Computed properties of Fe5Co2 (C2/m)

The starting structure is that of Fe (Im-3m), with 2/7 of the Fe replaced by Co in one ordered arrangement.

PBEsol: plane-wave DFT (Quantum ESPRESSO), gave the structure
PET-OMat-S: machine-learned potential, relaxed for itself

Computing times, on virtual CPUs of a shared Intel Xeon server
Method | k-points | One run
PBEsol (Quantum ESPRESSO) | 15×9×9 | 4.7 min on 16 CPUs
PET-OMat-S | n/a | under 1 s on 1 CPU
One run is the wall time to compute the 7-atom cell from scratch, at fixed geometry with those k-points, plus any analysis of its bands, orbitals and charges, which differs between methods.

The density of states is a broadened average over interpolated bands, and can be 20% or more from the value at the Fermi level itself. Bulk Fe5Co2 was computed with parallel spins. At its relaxed geometry under PBEsol, one antiparallel start ends about 300 meV per magnetic atom higher, and no other order was tried.

data_Fe5Co2
_symmetry_space_group_name_H-M 'C2/m'
_symmetry_Int_Tables_number 12
_cell_length_a 16.119
_cell_length_b 3.961
_cell_length_c 2.432
_cell_angle_alpha 90
_cell_angle_beta 96
_cell_angle_gamma 90
loop_
_atom_site_label
_atom_site_fract_x
_atom_site_fract_y
_atom_site_fract_z
Fe1 0.1445 0 0.4308
Fe2 0 0 0
Fe3 0.428 0 0.2799
Co1 0.7137 0 0.1473

At 0 K, PET-OMat-S finds no imaginary vibration in a supercell of 56 atoms.

Formation energy (eV/atom): PBEsol gives 0.001, PET-OMat-S gives −0.011
Spin moment per atom (μB): PBEsol gives 2.29
Volume per atom (Å³): PBEsol gives 11.03, PET-OMat-S gives 11.45
Bulk modulus (GPa): PET-OMat-S gives 154
Density of states at E_F (states/eV per atom): PBEsol gives 0.75

It has no band gap in PBEsol, and the states at the Fermi level are mainly Fe d and Co d. In GPAW, PBEsol gives a density of states at E_F of 0.92 states/eV per atom.